Relaxed structures: Mg2GeSiN4

In Mg2GeSiN4, one Si atom in 4 was replaced by Fe, In or Bi. All runs used one cell of 32 atoms, in which the atoms and the lattice relaxed.

Mg2GeSiN4 (Pmn21), relaxed in r2SCAN (our DFT code):
{"group": "Pmn2_1", "cell": {"a": 6.137, "b": 5.701, "c": 5.083}, "sites": [["Ge", "2a", 0, 0.3494, 0.491], ["Mg", "4b", 0.2497, 0.1688, 0.0006], ["N", "2a", 0, 0.377, 0.1267], ["N", "2a", 0, 0.6393, 0.6494], ["N", "4b", 0.2395, 0.8121, 0.0865], ["Si", "2a", 0, 0.6569, 0.9907]]}

Mg2GeSiN4 (Pmn21), relaxed in BEEF-vdW (VASP):
{"group": "Pmn2_1", "cell": {"a": 6.196, "b": 5.742, "c": 5.135}, "sites": [["Ge", "2a", 0, 0.35, 0.4909], ["Mg", "4b", 0.2496, 0.1692, 0.9999], ["N", "2a", 0, 0.3771, 0.1256], ["N", "2a", 0, 0.641, 0.6505], ["N", "4b", 0.2382, 0.8128, 0.0872], ["Si", "2a", 0, 0.6572, 0.9907]]}

Mg2GeSiN4 (Pmn21), relaxed in r2SCAN+rVV10 (our DFT code):
{"group": "Pmn2_1", "cell": {"a": 6.127, "b": 5.693, "c": 5.073}, "sites": [["Ge", "2a", 0, 0.3493, 0.4911], ["Mg", "4b", 0.2497, 0.1686, 0.0006], ["N", "2a", 0, 0.3768, 0.1265], ["N", "2a", 0, 0.6395, 0.6491], ["N", "4b", 0.2396, 0.8123, 0.0867], ["Si", "2a", 0, 0.6571, 0.9907]]}

Mg2GeSiN4 (Pmn21), relaxed in CAM-B3LYP (our DFT code):
{"group": "Pmn2_1", "cell": {"a": 6.125, "b": 5.67, "c": 5.075}, "sites": [["Ge", "2a", 0, 0.3492, 0.4911], ["Mg", "4b", 0.2497, 0.1686, 0.0001], ["N", "2a", 0, 0.3767, 0.1272], ["N", "2a", 0, 0.64, 0.6496], ["N", "4b", 0.2398, 0.8112, 0.0867], ["Si", "2a", 0, 0.6573, 0.9906]]}

Fe substituting for Si in Mg2GeSiN4 (Pmn21), 1 in 4, spin-polarized, relaxed in r2SCAN (our DFT code):
32
Lattice="0 5.7405 5.0732 0 -5.7257 5.0567 6.2118 0.0074 5.0649" pbc="T T T"
Mg 1.578 0.964 2.515
Ge 0 -1.984 2.574
N 0 -2.057 4.43
N 0 3.594 4.439
N 4.576 1.013 4.627
N 1.456 1.105 4.627
Fe 0 -3.802 5.088
Mg 4.64 -0.987 5.057
Mg 1.57 -0.941 5.051
Si 0 1.982 5.117
Ge 3.067 2.001 5.104
N 0 -3.639 6.887
N 3.11 -3.556 6.949
N 0 2.086 6.864
N 3.101 2.177 6.958
N 1.623 -1.066 7.157
N 4.587 -1.073 7.161
N 1.625 4.661 7.17
Si 3.105 -1.961 7.643
Ge 0 -1.942 7.645
Mg 1.565 0.985 7.593
Mg 4.633 0.972 7.58
Si 3.107 3.772 7.651
N 3.11 -2.065 9.372
N 3.102 3.669 9.38
N 1.636 1.021 9.692
N 4.756 1.112 9.691
Mg 1.572 -0.979 10.122
Mg 4.641 -0.934 10.116
Ge 3.145 2.008 10.169
N 4.589 -1.059 12.222
Mg 4.646 0.992 12.658

Fe substituting for Si in Mg2GeSiN4 (Pmn21), 1 in 4, spin-polarized, relaxed in PBEsol (our DFT code):
32
Lattice="0 5.7516 5.0776 0 -5.7383 5.0628 6.2129 0.0067 5.0702" pbc="T T T"
Mg 1.574 0.967 2.513
Ge 0 -1.992 2.578
N 0 -2.086 4.441
N 0 3.602 4.442
N 4.585 1.019 4.64
N 1.456 1.101 4.626
Fe 0 -3.82 5.092
Mg 4.644 -0.986 5.065
Mg 1.568 -0.945 5.056
Si 0 1.984 5.117
Ge 3.066 2.005 5.109
N 0 -3.644 6.875
N 0 2.088 6.869
N 3.111 -3.566 6.959
N 3.101 2.179 6.966
N 1.623 -1.063 7.164
N 4.59 -1.073 7.171
N 1.623 4.672 7.178
Ge 0 -1.949 7.65
Mg 1.564 0.987 7.607
Mg 4.639 0.973 7.583
Si 3.105 -1.964 7.65
Si 3.107 3.781 7.657
N 3.111 -2.068 9.384
N 3.102 3.677 9.392
N 1.627 1.025 9.71
N 4.757 1.108 9.696
Mg 1.569 -0.979 10.136
Mg 4.645 -0.938 10.127
Ge 3.147 2.012 10.179
N 4.59 -1.056 12.234
Mg 4.649 0.994 12.677

Fe substituting for Si in Mg2GeSiN4 (Pmn21), 1 in 4, spin-polarized, relaxed in BEEF-vdW (VASP):
32
Lattice="0 5.7804 5.1374 0 -5.7595 5.114 6.2742 0.0104 5.1257" pbc="T T T"
Ge 0 -1.999 2.596
Mg 1.595 0.976 2.554
N 0 -2.071 4.48
N 0 3.625 4.507
N 4.62 1.019 4.673
N 1.461 1.11 4.68
Fe 0 -3.828 5.149
Mg 4.684 -0.991 5.122
Mg 1.586 -0.949 5.118
Si 0 1.996 5.179
Ge 3.098 2.017 5.166
N 0 2.091 6.94
N 0 -3.663 6.968
N 3.141 -3.575 7.034
N 3.133 2.195 7.045
N 1.646 -1.064 7.238
N 4.623 -1.069 7.241
N 1.651 4.701 7.253
Ge 0 -1.953 7.745
Si 3.136 -1.968 7.733
Mg 1.582 0.999 7.689
Mg 4.679 0.987 7.68
Si 3.139 3.802 7.745
N 3.143 -2.064 9.475
N 3.132 3.706 9.487
N 1.654 1.029 9.799
N 4.813 1.12 9.806
Mg 1.59 -0.981 10.247
Mg 4.688 -0.939 10.244
Ge 3.176 2.028 10.292
N 4.628 -1.053 12.363
Mg 4.692 1.009 12.815

Fe substituting for Si in Mg2GeSiN4 (Pmn21), 1 in 4, spin-polarized, relaxed in r2SCAN+rVV10 (our DFT code):
32
Lattice="0 5.7326 5.0622 0 -5.7187 5.0467 6.2008 0.007 5.0545" pbc="T T T"
Mg 1.576 0.961 2.509
Ge 0 -1.981 2.569
N 0 -2.055 4.423
N 0 3.59 4.43
N 4.569 1.011 4.617
N 1.454 1.102 4.615
Mg 4.633 -0.984 5.047
Mg 1.568 -0.938 5.04
Fe 0 -3.798 5.077
Si 0 1.978 5.105
Ge 3.061 1.998 5.093
N 0 -3.637 6.875
N 3.105 -3.554 6.937
N 0 2.081 6.852
N 3.096 2.172 6.945
N 1.62 -1.064 7.141
N 4.579 -1.071 7.146
N 1.622 4.655 7.154
Si 3.1 -1.958 7.627
Ge 0 -1.94 7.628
Mg 1.562 0.981 7.577
Mg 4.625 0.968 7.563
Si 3.101 3.768 7.635
N 3.104 -2.061 9.355
N 3.096 3.664 9.363
N 1.632 1.018 9.671
N 4.747 1.109 9.67
Mg 1.568 -0.977 10.101
Mg 4.633 -0.931 10.094
Ge 3.14 2.005 10.148
N 4.581 -1.057 12.195
Mg 4.639 0.988 12.632

Fe substituting for Si in Mg2GeSiN4 (Pmn21), 1 in 4, spin-polarized, relaxed in CAM-B3LYP (our DFT code):
32
Lattice="0 5.7081 5.0646 0 -5.6988 5.0541 6.1976 0.0047 5.0593" pbc="T T T"
Mg 1.583 0.951 2.517
Ge 0 -1.973 2.574
N 0 -2.042 4.425
N 0 3.573 4.424
N 1.457 1.101 4.618
Mg 1.566 -0.938 5.048
Fe 0 -3.781 5.086
Mg 4.629 -0.981 5.057
Si 0 1.966 5.109
Ge 3.061 1.988 5.098
N 0 -3.634 6.883
N 3.104 -3.544 6.941
N 0 2.069 6.853
N 3.094 2.159 6.946
N 1.616 -1.07 7.147
N 4.578 -1.077 7.152
N 1.62 4.627 7.157
Si 3.099 -1.954 7.636
Ge 0 -1.928 7.638
Mg 1.562 0.975 7.588
Mg 4.614 0.956 7.576
Si 3.098 3.75 7.641
N 3.101 -2.055 9.361
N 3.097 3.648 9.366
N 4.569 -4.688 9.676
N 1.629 1.015 9.681
N 4.741 1.106 9.678
Mg 1.569 -0.977 10.116
Mg 4.632 -0.933 10.107
Ge 3.136 1.993 10.157
N 4.581 -1.065 12.206
Mg 4.636 0.98 12.647

Fe substituting for Si in Mg2GeSiN4 (Pmn21), 1 in 4, spin-polarized, relaxed in HSE06 (our DFT code):
32
Lattice="0 5.7389 5.0666 0 -5.7237 5.0496 6.2036 0.0076 5.0581" pbc="T T T"
Mg 1.582 0.961 2.511
Ge 0 -1.985 2.571
N 0 -2.053 4.426
N 0 3.591 4.429
N 4.57 1.014 4.625
N 1.457 1.107 4.621
Mg 1.569 -0.939 5.042
Fe 0 -3.797 5.077
Mg 4.633 -0.986 5.05
Si 0 1.981 5.109
Ge 3.063 2.001 5.096
N 0 -3.638 6.884
N 3.108 -3.554 6.937
N 0 2.086 6.856
N 3.096 2.178 6.946
N 1.619 -1.068 7.148
N 4.584 -1.075 7.154
N 1.62 4.657 7.163
Si 3.102 -1.961 7.631
Ge 0 -1.938 7.633
Mg 1.564 0.984 7.583
Mg 4.622 0.969 7.569
Si 3.102 3.771 7.64
N 3.105 -2.065 9.359
N 3.098 3.667 9.367
N 1.634 1.022 9.683
N 4.747 1.115 9.68
Mg 1.571 -0.979 10.109
Mg 4.634 -0.931 10.1
Ge 3.141 2.009 10.154
N 4.585 -1.06 12.206
Mg 4.64 0.992 12.641

In substituting for Si in Mg2GeSiN4 (Pmn21), 1 in 4, spin-polarized, relaxed in r2SCAN (our DFT code):
32
Lattice="0 5.7787 5.1753 0 -5.7693 5.1649 6.2028 0.0047 5.1701" pbc="T T T"
N 0 2.033 2.096
Ge 0 -1.926 2.576
Mg 1.59 0.953 2.69
N 0 -1.897 4.398
N 4.409 0.93 4.584
N 0 3.649 4.585
N 1.442 1.126 4.801
In 0 -3.856 5.163
Mg 4.59 -0.993 5.163
Mg 1.568 -0.919 5.196
Ge 3.06 2.001 5.197
Si 0 2.026 5.263
N 0 2.139 7.025
N 3.074 -3.572 7.058
N 3.129 2.202 7.063
N 1.598 -1.113 7.305
N 4.541 -1.061 7.264
N 1.661 4.713 7.27
Mg 1.588 0.966 7.702
Si 3.096 -1.976 7.78
Si 3.107 3.798 7.785
Ge 0 -2.02 7.87
Mg 4.612 0.958 7.86
N 3.14 -2.105 9.53
N 3.063 3.669 9.535
N 1.794 0.934 9.755
N 4.76 1.131 9.971
Mg 1.613 -0.989 10.333
Mg 4.634 -0.914 10.366
Ge 3.143 2.006 10.367
N 4.604 -1.109 12.475
Mg 4.615 0.971 12.872

In substituting for Si in Mg2GeSiN4 (Pmn21), 1 in 4, spin-polarized, relaxed in PBEsol (our DFT code):
32
Lattice="0 5.7928 5.1814 0 -5.785 5.1727 6.2011 0.0039 5.1771" pbc="T T T"
N 0 2.037 2.095
Ge 0 -1.933 2.584
Mg 1.592 0.953 2.693
N 0 -1.909 4.409
N 4.41 0.93 4.591
N 0 3.658 4.589
N 1.443 1.123 4.805
In 0 -3.865 5.172
Mg 4.591 -0.994 5.174
Mg 1.569 -0.924 5.203
Ge 3.059 2.008 5.204
Si 0 2.03 5.265
N 0 2.144 7.031
N 3.074 -3.582 7.069
N 3.127 2.207 7.073
N 1.597 -1.113 7.314
N 4.541 -1.061 7.276
N 1.66 4.727 7.28
Mg 1.585 0.967 7.714
Si 3.094 -1.98 7.791
Si 3.107 3.809 7.795
Ge 0 -2.027 7.877
Mg 4.609 0.957 7.87
N 3.135 -2.111 9.544
N 3.066 3.678 9.549
N 1.791 0.934 9.768
N 4.758 1.127 9.982
Mg 1.61 -0.99 10.351
Mg 4.632 -0.92 10.38
Ge 3.142 2.012 10.381
N 4.604 -1.109 12.491
Mg 4.616 0.97 12.891

In substituting for Si in Mg2GeSiN4 (Pmn21), 1 in 4, spin-polarized, relaxed in BEEF-vdW (VASP):
32
Lattice="0 5.8202 5.23 0 -5.8154 5.2246 6.269 0.0024 5.2273" pbc="T T T"
N 0 2.037 2.124
Ge 0 -1.944 2.61
Mg 1.609 0.96 2.723
N 0 -1.905 4.448
N 4.454 0.928 4.63
N 0 3.676 4.643
N 1.452 1.131 4.85
In 0 -3.887 5.225
Mg 4.637 -1.005 5.228
Mg 1.585 -0.931 5.252
Si 0 2.036 5.319
Ge 3.092 2.016 5.252
N 3.109 -3.602 7.142
N 0 2.14 7.094
N 3.16 2.215 7.145
N 4.579 -1.067 7.343
N 1.69 4.751 7.346
N 1.623 -1.122 7.379
Mg 1.606 0.971 7.791
Si 3.127 -1.993 7.867
Si 3.142 3.825 7.87
Ge 0 -2.042 7.96
Mg 4.66 0.963 7.951
N 3.169 -2.116 9.629
N 3.1 3.701 9.632
N 1.815 0.931 9.858
N 4.817 1.133 10.077
Mg 1.632 -1.002 10.455
Mg 4.684 -0.929 10.479
Ge 3.177 2.018 10.479
N 4.646 -1.119 12.606
Mg 4.663 0.973 13.018

In substituting for Si in Mg2GeSiN4 (Pmn21), 1 in 4, spin-polarized, relaxed in r2SCAN+rVV10 (our DFT code):
32
Lattice="0 5.7708 5.1655 0 -5.7607 5.1541 6.1909 0.0051 5.1598" pbc="T T T"
N 0 2.029 2.093
Ge 0 -1.922 2.57
Mg 1.588 0.951 2.685
N 0 -1.894 4.39
N 4.4 0.927 4.573
N 0 3.645 4.577
N 1.44 1.124 4.791
In 0 -3.853 5.152
Mg 4.582 -0.991 5.152
Mg 1.566 -0.915 5.187
Ge 3.055 1.999 5.188
Si 0 2.023 5.253
N 3.068 -3.567 7.045
N 0 2.136 7.013
N 3.123 2.198 7.051
N 4.533 -1.057 7.248
N 1.595 -1.11 7.29
N 1.657 4.709 7.254
Mg 1.584 0.965 7.685
Si 3.09 -1.972 7.764
Mg 4.603 0.956 7.845
Si 3.101 3.794 7.77
Ge 0 -2.017 7.853
N 3.136 -2.1 9.512
N 3.055 3.666 9.518
N 1.791 0.932 9.733
N 4.751 1.129 9.951
Mg 1.609 -0.986 10.312
Mg 4.625 -0.91 10.347
Ge 3.136 2.004 10.348
N 4.596 -1.105 12.45
Mg 4.607 0.97 12.845

In substituting for Si in Mg2GeSiN4 (Pmn21), 1 in 4, spin-polarized, relaxed in CAM-B3LYP (our DFT code):
32
Lattice="0 5.7511 5.1809 0 -5.7225 5.1488 6.2021 0.0143 5.1649" pbc="T T T"
N 0 2.021 2.107
Ge 0 -1.917 2.47
Mg 1.59 0.977 2.675
N 0 -1.914 4.339
N 4.412 0.938 4.597
N 0 3.638 4.589
N 1.449 1.14 4.784
Mg 4.571 -0.991 5.126
In 0 -3.892 5.196
Mg 1.582 -0.859 5.232
Ge 3.064 2.001 5.212
Si 0 2.015 5.252
N 3.093 -3.54 7.049
N 0 2.116 7.007
N 3.109 2.197 7.065
N 4.558 -1.044 7.244
N 1.605 -1.095 7.308
N 1.644 4.692 7.26
Mg 1.589 0.987 7.72
Si 3.112 -1.959 7.77
Mg 4.612 0.992 7.84
Si 3.091 3.778 7.786
Ge 0 -2.006 7.864
N 3.202 -2.064 9.522
N 3 3.673 9.539
N 1.79 0.952 9.762
N 4.753 1.155 9.949
Mg 1.631 -0.977 10.291
Mg 4.62 -0.845 10.396
Ge 3.139 2.015 10.377
N 4.597 -1.08 12.473
Mg 4.613 1.002 12.885

In substituting for Si in Mg2GeSiN4 (Pmn21), 1 in 4, spin-polarized, relaxed in HSE06 (our DFT code):
32
Lattice="0 5.7784 5.183 0 -5.7497 5.151 6.1994 0.0143 5.167" pbc="T T T"
N 0 2.03 2.108
Ge 0 -1.926 2.482
Mg 1.593 0.981 2.676
N 0 -1.922 4.346
N 4.408 0.938 4.598
N 0 3.652 4.592
N 1.447 1.143 4.792
Mg 4.571 -0.996 5.129
In 0 -3.894 5.192
Mg 1.574 -0.868 5.231
Ge 3.063 2.009 5.214
Si 0 2.029 5.257
N 0 2.133 7.014
N 3.091 -3.553 7.051
N 3.109 2.211 7.067
N 4.553 -1.044 7.248
N 1.602 -1.098 7.317
N 1.646 4.72 7.264
Mg 1.586 0.993 7.716
Si 3.111 -1.969 7.768
Mg 4.606 0.995 7.843
Si 3.089 3.795 7.784
Ge 0 -2.022 7.866
N 3.204 -2.08 9.524
N 2.996 3.684 9.54
N 1.791 0.952 9.765
N 4.752 1.157 9.959
Mg 1.628 -0.981 10.296
Mg 4.625 -0.854 10.398
Ge 3.137 2.024 10.381
N 4.597 -1.084 12.484
Mg 4.613 1.007 12.883

Bi substituting for Si in Mg2GeSiN4 (Pmn21), 1 in 4, spin-polarized, relaxed in r2SCAN (our DFT code):
32
Lattice="0 5.7712 5.1642 0 -5.7477 5.1379 6.317 0.0117 5.151" pbc="T T T"
N 0 2.028 2.111
Ge 0 -1.903 2.572
Mg 1.641 0.984 2.698
N 0 -1.884 4.415
N 4.345 0.895 4.526
N 0 3.666 4.582
N 1.441 1.141 4.807
Bi 0 -3.911 5.108
Mg 4.66 -1.017 5.148
Mg 1.616 -0.924 5.152
Ge 3.056 2.028 5.192
Si 0 2.039 5.266
N 3.133 -3.55 7.027
N 0 2.149 7.032
N 3.184 2.21 7.04
N 1.629 -1.107 7.268
N 4.627 -1.039 7.26
N 1.69 4.72 7.273
Mg 1.637 0.979 7.612
Ge 0 -1.974 7.838
Si 3.148 -1.961 7.756
Mg 4.676 0.996 7.849
Si 3.169 3.798 7.769
N 3.182 -2.081 9.498
N 3.135 3.679 9.511
N 1.972 0.907 9.677
N 4.876 1.153 9.958
Mg 1.657 -1.005 10.299
Mg 4.701 -0.912 10.303
Ge 3.261 2.04 10.343
N 4.688 -1.096 12.419
Mg 4.68 0.991 12.763

Bi substituting for Si in Mg2GeSiN4 (Pmn21), 1 in 4, spin-polarized, relaxed in PBEsol (our DFT code):
32
Lattice="0 5.7863 5.1705 0 -5.7655 5.1472 6.3132 0.0104 5.1588" pbc="T T T"
N 0 2.028 2.12
Ge 0 -1.907 2.57
Mg 1.643 0.979 2.703
N 0 -1.875 4.418
N 4.363 0.898 4.535
N 0 3.673 4.589
N 1.444 1.137 4.813
Bi 0 -3.903 5.119
Mg 4.659 -1.021 5.156
Mg 1.619 -0.925 5.163
Ge 3.06 2.031 5.199
Si 0 2.042 5.271
N 3.13 -3.565 7.04
N 0 2.153 7.042
N 3.183 2.211 7.052
N 1.627 -1.111 7.28
N 4.622 -1.043 7.268
N 1.691 4.733 7.279
Mg 1.633 0.979 7.624
Si 3.147 -1.97 7.766
Si 3.167 3.806 7.778
Ge 0 -1.984 7.851
Mg 4.67 0.99 7.861
N 3.183 -2.091 9.513
N 3.13 3.685 9.525
N 1.95 0.908 9.694
N 4.869 1.148 9.972
Mg 1.654 -1.011 10.315
Mg 4.694 -0.914 10.322
Ge 3.253 2.042 10.358
N 4.686 -1.1 12.439
Mg 4.68 0.989 12.783

Bi substituting for Si in Mg2GeSiN4 (Pmn21), 1 in 4, spin-polarized, relaxed in BEEF-vdW (VASP):
32
Lattice="0 5.8156 5.2217 0 -5.7962 5.1998 6.379 0.0097 5.2108" pbc="T T T"
N 0 2.032 2.149
Ge 0 -1.922 2.597
Mg 1.659 0.988 2.732
N 0 -1.876 4.459
N 4.396 0.893 4.576
N 0 3.695 4.646
N 1.452 1.146 4.857
Bi 0 -3.93 5.175
Mg 4.702 -1.033 5.213
Mg 1.633 -0.932 5.214
Si 0 2.05 5.325
Ge 3.089 2.042 5.251
N 3.164 -3.583 7.114
N 0 2.15 7.106
N 3.215 2.223 7.125
N 1.654 -1.115 7.347
N 4.658 -1.046 7.337
N 1.721 4.76 7.347
Mg 1.655 0.985 7.705
Si 3.179 -1.982 7.846
Ge 0 -1.996 7.938
Mg 4.72 0.998 7.942
Si 3.2 3.824 7.857
N 3.216 -2.096 9.602
N 3.163 3.71 9.613
N 1.983 0.903 9.787
N 4.927 1.156 10.068
Mg 1.677 -1.023 10.424
Mg 4.746 -0.922 10.425
Ge 3.29 2.052 10.462
N 4.725 -1.105 12.558
Mg 4.724 0.995 12.916

Bi substituting for Si in Mg2GeSiN4 (Pmn21), 1 in 4, spin-polarized, relaxed in r2SCAN+rVV10 (our DFT code):
32
Lattice="0 5.762 5.1538 0 -5.7379 5.1269 6.305 0.0121 5.1404" pbc="T T T"
N 0 2.023 2.108
Ge 0 -1.898 2.567
Mg 1.639 0.981 2.694
N 0 -1.882 4.409
N 4.335 0.892 4.513
N 0 3.662 4.573
N 1.438 1.138 4.798
Bi 0 -3.908 5.096
Mg 4.652 -1.013 5.137
Mg 1.614 -0.921 5.141
Ge 3.05 2.025 5.182
Si 0 2.036 5.256
N 3.126 -3.544 7.013
N 0 2.145 7.02
N 3.179 2.206 7.027
N 4.619 -1.035 7.244
N 1.625 -1.104 7.251
N 1.686 4.715 7.258
Mg 1.633 0.977 7.594
Si 3.142 -1.956 7.739
Ge 0 -1.969 7.82
Mg 4.666 0.993 7.834
Si 3.163 3.794 7.753
N 3.176 -2.075 9.48
N 3.129 3.675 9.493
N 1.97 0.905 9.654
N 4.867 1.15 9.938
Mg 1.653 -1.001 10.278
Mg 4.691 -0.909 10.282
Ge 3.254 2.037 10.322
N 4.68 -1.092 12.391
Mg 4.672 0.989 12.734

Bi substituting for Si in Mg2GeSiN4 (Pmn21), 1 in 4, spin-polarized, relaxed in CAM-B3LYP (our DFT code):
32
Lattice="0 5.7387 5.1547 0 -5.7139 5.1268 6.3095 0.0124 5.1408" pbc="T T T"
N 0 2.023 2.085
Ge 0 -1.897 2.568
Mg 1.631 0.981 2.686
N 0 -1.889 4.408
N 4.346 0.902 4.531
N 0 3.649 4.569
N 1.441 1.142 4.786
Bi 0 -3.894 5.097
Mg 4.651 -1.007 5.139
Mg 1.606 -0.917 5.141
Ge 3.047 2.016 5.183
Si 0 2.024 5.254
N 3.134 -3.531 7.012
N 0 2.128 7.016
N 3.175 2.196 7.026
N 4.629 -1.04 7.246
N 1.628 -1.103 7.253
N 1.68 4.687 7.26
Mg 1.64 0.972 7.613
Si 3.147 -1.947 7.742
Ge 0 -1.958 7.822
Mg 4.678 0.994 7.827
Si 3.163 3.779 7.756
N 3.177 -2.063 9.48
N 3.132 3.663 9.494
N 1.963 0.915 9.672
N 4.869 1.154 9.927
Mg 1.659 -0.994 10.28
Mg 4.703 -0.905 10.282
Ge 3.262 2.028 10.323
N 4.682 -1.09 12.393
Mg 4.67 0.985 12.754

Bi substituting for Si in Mg2GeSiN4 (Pmn21), 1 in 4, spin-polarized, relaxed in HSE06 (our DFT code):
32
Lattice="0 5.765 5.1556 0 -5.7401 5.1278 6.3091 0.0124 5.1417" pbc="T T T"
N 0 2.029 2.089
Ge 0 -1.905 2.567
Mg 1.636 0.984 2.689
N 0 -1.895 4.41
N 4.346 0.903 4.528
N 0 3.661 4.57
N 1.44 1.142 4.796
Bi 0 -3.906 5.095
Mg 4.655 -1.013 5.138
Mg 1.612 -0.923 5.141
Ge 3.049 2.028 5.183
Si 0 2.037 5.255
N 3.131 -3.543 7.013
N 0 2.145 7.019
N 3.178 2.209 7.027
N 1.626 -1.107 7.257
N 4.627 -1.041 7.25
N 1.682 4.712 7.264
Mg 1.636 0.978 7.604
Si 3.145 -1.957 7.742
Ge 0 -1.972 7.821
Mg 4.673 0.997 7.83
Si 3.164 3.795 7.755
N 3.178 -2.076 9.481
N 3.131 3.676 9.495
N 1.963 0.916 9.67
N 4.869 1.155 9.938
Mg 1.654 -1.001 10.28
Mg 4.697 -0.91 10.283
Ge 3.26 2.04 10.325
N 4.683 -1.094 12.399
Mg 4.673 0.991 12.746
